Relaxed structures: Ca3Pd9B2Ge

In Ca3Pd9B2Ge, one Ca atom in 9 (12-fold site) was replaced by Sc, Cd or La. All runs used one cell of 45 atoms, in which the atoms and the lattice relaxed.

Ca3Pd9B2Ge (P-3), relaxed in r2SCAN:
{"group": "P-3", "cell": {"a": 5.806, "c": 8.739}, "sites": [["B", "2d", "1/3", "2/3", 0.8505], ["Ca", "1a", 0, 0, 0], ["Ca", "2d", "1/3", "2/3", 0.3768], ["Ge", "1b", 0, 0, 0.5], ["Pd", "3e", 0, 0.5, 0], ["Pd", "6g", 0.1636, 0.3275, 0.7172]]}

Ca3Pd9B2Ge (P-3), relaxed in PBEsol:
{"group": "P-3", "cell": {"a": 5.773, "c": 8.653}, "sites": [["B", "2d", "1/3", "2/3", 0.1493], ["Ca", "1a", 0, 0, 0], ["Ca", "2d", "1/3", "2/3", 0.6255], ["Ge", "1b", 0, 0, 0.5], ["Pd", "3e", 0, 0.5, 0], ["Pd", "6g", 0.1633, 0.8365, 0.2824]]}

Ca3Pd9B2Ge (P-3), relaxed in HSE06:
{"group": "P-3", "cell": {"a": 5.835, "c": 8.679}, "sites": [["B", "2d", "1/3", "2/3", 0.1491], ["Ca", "1a", 0, 0, 0], ["Ca", "2d", "1/3", "2/3", 0.6289], ["Ge", "1b", 0, 0, 0.5], ["Pd", "3e", 0, 0.5, 0], ["Pd", "6g", 0.1644, 0.8353, 0.2832]]}

Ca3Pd9B2Ge (P-3), relaxed in HSE03:
{"group": "P-3", "cell": {"a": 5.839, "c": 8.684}, "sites": [["B", "2d", "1/3", "2/3", 0.1492], ["Ca", "1a", 0, 0, 0], ["Ca", "2d", "1/3", "2/3", 0.6287], ["Ge", "1b", 0, 0, 0.5], ["Pd", "3e", 0, 0.5, 0], ["Pd", "6g", 0.1644, 0.8353, 0.2832]]}

Sc substituting for Ca (12-fold site) in Ca3Pd9B2Ge (P-3), 1 in 9, relaxed in r2SCAN:
{"group": "R-3", "cell": {"a": 10.037, "c": 26.2}, "sites": [["B", "18f", 0.0014, 0.3364, 0.9501], ["Ca", "6c", 0, 0, 0.3327], ["Ca", "18f", 0.0007, 0.3326, 0.1256], ["Ge", "3b", 0, 0, 0.5], ["Ge", "6c", 0, 0, 0.1651], ["Pd", "9e", 0, 0.5, 0], ["Pd", "18f", 0, 0.8392, 0.0912], ["Pd", "18f", 0.0001, 0.1638, 0.238], ["Pd", "18f", 0.0004, 0.8366, 0.4274], ["Pd", "18f", 0.0093, 0.5054, 0.6666], ["Sc", "3a", 0, 0, 0]]}

Sc substituting for Ca (12-fold site) in Ca3Pd9B2Ge (P-3), 1 in 9, relaxed in PBEsol:
{"group": "R-3", "cell": {"a": 9.979, "c": 25.953}, "sites": [["B", "18f", 0.0011, 0.336, 0.9502], ["Ca", "6c", 0, 0, 0.3328], ["Ca", "18f", 0.0005, 0.3344, 0.7916], ["Ge", "3b", 0, 0, 0.5], ["Ge", "6c", 0, 0, 0.1653], ["Pd", "9e", 0, 0.5, 0], ["Pd", "18f", 0, 0.1633, 0.5727], ["Pd", "18f", 0.0001, 0.8394, 0.0913], ["Pd", "18f", 0.0002, 0.8367, 0.7617], ["Pd", "18f", 0.0085, 0.5049, 0.6665], ["Sc", "3a", 0, 0, 0]]}

Sc substituting for Ca (12-fold site) in Ca3Pd9B2Ge (P-3), 1 in 9, relaxed in HSE06:
{"group": "R-3", "cell": {"a": 10.081, "c": 26.027}, "sites": [["B", "18f", 0.001, 0.3356, 0.9503], ["Ca", "6c", 0, 0, 0.3328], ["Ca", "18f", 0.0005, 0.3327, 0.1238], ["Ge", "3b", 0, 0, 0.5], ["Ge", "6c", 0, 0, 0.1653], ["Pd", "9e", 0, 0.5, 0], ["Pd", "18f", 0.0001, 0.8356, 0.4275], ["Pd", "18f", 0.0001, 0.8353, 0.7619], ["Pd", "18f", 0.0002, 0.8389, 0.0914], ["Pd", "18f", 0.009, 0.5051, 0.6665], ["Sc", "3a", 0, 0, 0]]}

Sc substituting for Ca (12-fold site) in Ca3Pd9B2Ge (P-3), 1 in 9, relaxed in HSE03:
{"group": "R-3", "cell": {"a": 10.089, "c": 26.04}, "sites": [["B", "18f", 0.001, 0.6654, 0.9502], ["Ca", "6c", 0, 0, 0.3328], ["Ca", "18f", 0.0005, 0.6678, 0.1239], ["Ge", "3b", 0, 0, 0.5], ["Ge", "6c", 0, 0, 0.1653], ["Pd", "9e", 0, 0.5, 0], ["Pd", "18f", 0.0001, 0.1645, 0.4275], ["Pd", "18f", 0.0001, 0.1648, 0.7619], ["Pd", "18f", 0.0001, 0.1613, 0.0914], ["Pd", "18f", 0.0091, 0.5039, 0.6665], ["Sc", "3a", 0, 0, 0]]}

Cd substituting for Ca (12-fold site) in Ca3Pd9B2Ge (P-3), 1 in 9, relaxed in r2SCAN:
{"group": "R-3", "cell": {"a": 10.037, "c": 26.177}, "sites": [["B", "18f", 0.0007, 0.3349, 0.9502], ["Ca", "6c", 0, 0, 0.3333], ["Ca", "18f", 0, 0.6677, 0.8737], ["Cd", "3a", 0, 0, 0], ["Ge", "3b", 0, 0, 0.5], ["Ge", "6c", 0, 0, 0.1657], ["Pd", "9e", 0, 0.5, 0], ["Pd", "18f", 0.0001, 0.1635, 0.2387], ["Pd", "18f", 0.0001, 0.1621, 0.9078], ["Pd", "18f", 0.0002, 0.8361, 0.4277], ["Pd", "18f", 0.0052, 0.5031, 0.6665]]}

Cd substituting for Ca (12-fold site) in Ca3Pd9B2Ge (P-3), 1 in 9, relaxed in PBEsol:
{"group": "R-3", "cell": {"a": 9.979, "c": 25.92}, "sites": [["B", "18f", 0.0006, 0.6659, 0.9503], ["Ca", "6c", 0, 0, 0.3332], ["Ca", "18f", 0.0001, 0.3324, 0.8745], ["Cd", "3a", 0, 0, 0], ["Ge", "3b", 0, 0, 0.5], ["Ge", "6c", 0, 0, 0.1657], ["Pd", "9e", 0, 0.5, 0], ["Pd", "18f", 0, 0.8368, 0.2388], ["Pd", "18f", 0.0001, 0.8384, 0.9078], ["Pd", "18f", 0.0001, 0.1636, 0.4275], ["Pd", "18f", 0.0047, 0.5019, 0.6665]]}

Cd substituting for Ca (12-fold site) in Ca3Pd9B2Ge (P-3), 1 in 9, relaxed in HSE06:
{"group": "R-3", "cell": {"a": 10.084, "c": 25.994}, "sites": [["B", "18f", 0.0004, 0.3342, 0.9503], ["Ca", "6c", 0, 0, 0.3333], ["Ca", "18f", 0.0001, 0.6677, 0.8757], ["Cd", "3a", 0, 0, 0], ["Ge", "3b", 0, 0, 0.5], ["Ge", "6c", 0, 0, 0.1658], ["Pd", "9e", 0, 0.5, 0], ["Pd", "18f", 0, 0.1627, 0.9075], ["Pd", "18f", 0.0001, 0.1644, 0.2386], ["Pd", "18f", 0.0002, 0.8353, 0.4278], ["Pd", "18f", 0.0047, 0.5027, 0.6665]]}

Cd substituting for Ca (12-fold site) in Ca3Pd9B2Ge (P-3), 1 in 9, relaxed in HSE03:
{"group": "R-3", "cell": {"a": 10.091, "c": 26.01}, "sites": [["B", "18f", 0.0005, 0.6662, 0.9503], ["Ca", "6c", 0, 0, 0.3333], ["Ca", "18f", 0.0001, 0.3324, 0.8757], ["Cd", "3a", 0, 0, 0], ["Ge", "3b", 0, 0, 0.5], ["Ge", "6c", 0, 0, 0.1658], ["Pd", "9e", 0, 0.5, 0], ["Pd", "18f", 0, 0.8374, 0.9075], ["Pd", "18f", 0.0001, 0.8357, 0.2386], ["Pd", "18f", 0.0002, 0.1649, 0.4278], ["Pd", "18f", 0.0047, 0.502, 0.6665]]}

La substituting for Ca (12-fold site) in Ca3Pd9B2Ge (P-3), 1 in 9, relaxed in r2SCAN:
{"group": "R-3", "cell": {"a": 10.072, "c": 26.379}, "sites": [["B", "18f", 0.0004, 0.335, 0.0501], ["Ca", "6c", 0, 0, 0.3334], ["Ca", "18f", 0.0001, 0.335, 0.8738], ["Ge", "3b", 0, 0, 0.5], ["Ge", "6c", 0, 0, 0.1673], ["La", "3a", 0, 0, 0], ["Pd", "9e", 0, 0.5, 0], ["Pd", "18f", 0.0004, 0.1656, 0.0955], ["Pd", "18f", 0.0007, 0.1641, 0.7607], ["Pd", "18f", 0.0007, 0.837, 0.5724], ["Pd", "18f", 0.0022, 0.501, "1/3"]]}

La substituting for Ca (12-fold site) in Ca3Pd9B2Ge (P-3), 1 in 9, relaxed in PBEsol:
{"group": "R-3", "cell": {"a": 10.012, "c": 26.111}, "sites": [["B", "18f", 0.0003, 0.3349, 0.05], ["Ca", "6c", 0, 0, 0.3334], ["Ca", "18f", 0, 0.3349, 0.8746], ["Ge", "3b", 0, 0, 0.5], ["Ge", "6c", 0, 0, 0.1672], ["La", "3a", 0, 0, 0], ["Pd", "9e", 0, 0.5, 0], ["Pd", "18f", 0.0003, 0.1649, 0.0952], ["Pd", "18f", 0.0006, 0.1637, 0.7606], ["Pd", "18f", 0.0006, 0.8373, 0.5726], ["Pd", "18f", 0.0015, 0.5006, 0.3333]]}

La substituting for Ca (12-fold site) in Ca3Pd9B2Ge (P-3), 1 in 9, relaxed in HSE06:
{"group": "R-3", "cell": {"a": 10.123, "c": 26.171}, "sites": [["B", "18f", 0.0002, 0.665, 0.05], ["Ca", "6c", 0, 0, 0.3333], ["Ca", "18f", 0, 0.3349, 0.1244], ["Ge", "3b", 0, 0, 0.5], ["Ge", "6c", 0, 0, 0.1671], ["La", "3a", 0, 0, 0], ["Pd", "9e", 0, 0.5, 0], ["Pd", "18f", 0.0003, 0.8343, 0.0952], ["Pd", "18f", 0.0007, 0.8357, 0.7609], ["Pd", "18f", 0.0008, 0.1646, 0.5724], ["Pd", "18f", 0.0012, 0.5006, 0.3334]]}

La substituting for Ca (12-fold site) in Ca3Pd9B2Ge (P-3), 1 in 9, relaxed in HSE03:
{"group": "R-3", "cell": {"a": 10.132, "c": 26.184}, "sites": [["B", "18f", 0.0002, 0.3352, 0.05], ["Ca", "6c", 0, 0, 0.3333], ["Ca", "18f", 0, 0.6652, 0.1245], ["Ge", "3b", 0, 0, 0.5], ["Ge", "6c", 0, 0, 0.1671], ["La", "3a", 0, 0, 0], ["Pd", "9e", 0, 0.5, 0], ["Pd", "18f", 0.0003, 0.166, 0.0952], ["Pd", "18f", 0.0007, 0.1649, 0.7609], ["Pd", "18f", 0.0008, 0.8362, 0.5724], ["Pd", "18f", 0.0012, 0.5006, 0.3333]]}
